Relaxed structures: Ni6CuGe

A uniaxial stress strained Ni6CuGe along [1-100]. Positive strain is tensile. Indices refer to the conventional cell of the ordered crystal (P-6m2). The atoms and the rest of the lattice relaxed, so that the only stress is the imposed one.

Ni6CuGe (P-6m2), +1% uniaxial strain along [1-100], spin-polarized, relaxed in PBEsol (VASP):
{"group": "Amm2", "cell": {"a": 4.029, "b": 4.945, "c": 8.69}, "sites": [["Cu", "2a", 0, 0, 0.0007], ["Ge", "2b", 0.5, 0, 0.6659], ["Ni", "2a", 0, 0, 0.4986], ["Ni", "2b", 0.5, 0, 0.1657], ["Ni", "4d", 0, 0.2461, 0.2523], ["Ni", "4e", 0.5, 0.2497, 0.4156]]}

Ni6CuGe (P-6m2), +2% uniaxial strain along [1-100], spin-polarized, relaxed in PBEsol (VASP):
{"group": "Amm2", "cell": {"a": 4.019, "b": 4.926, "c": 8.776}, "sites": [["Cu", "2a", 0, 0, 0.0013], ["Ge", "2b", 0.5, 0, 0.6653], ["Ni", "2a", 0, 0, 0.4997], ["Ni", "2b", 0.5, 0, 0.1647], ["Ni", "4d", 0, 0.2459, 0.2532], ["Ni", "4e", 0.5, 0.2496, 0.4147]]}

Ni6CuGe (P-6m2), +3% uniaxial strain along [1-100], spin-polarized, relaxed in PBEsol (VASP):
{"group": "Amm2", "cell": {"a": 4.008, "b": 4.908, "c": 8.862}, "sites": [["Cu", "2a", 0, 0, 0.0019], ["Ge", "2b", 0.5, 0, 0.6648], ["Ni", "2a", 0, 0, 0.5006], ["Ni", "2b", 0.5, 0, 0.1638], ["Ni", "4d", 0, 0.2458, 0.254], ["Ni", "4e", 0.5, 0.2495, 0.4138]]}

Ni6CuGe (P-6m2), +3% uniaxial strain along [1-100], other dimensions held, spin-polarized, relaxed in PBEsol (VASP):
{"group": "Amm2", "cell": {"a": 4.038, "b": 4.968, "c": 8.862}, "sites": [["Cu", "2a", 0, 0, 0.0013], ["Ge", "2b", 0.5, 0, 0.6653], ["Ni", "2a", 0, 0, 0.4996], ["Ni", "2b", 0.5, 0, 0.1647], ["Ni", "4d", 0, 0.2458, 0.2533], ["Ni", "4e", 0.5, 0.2495, 0.4146]]}
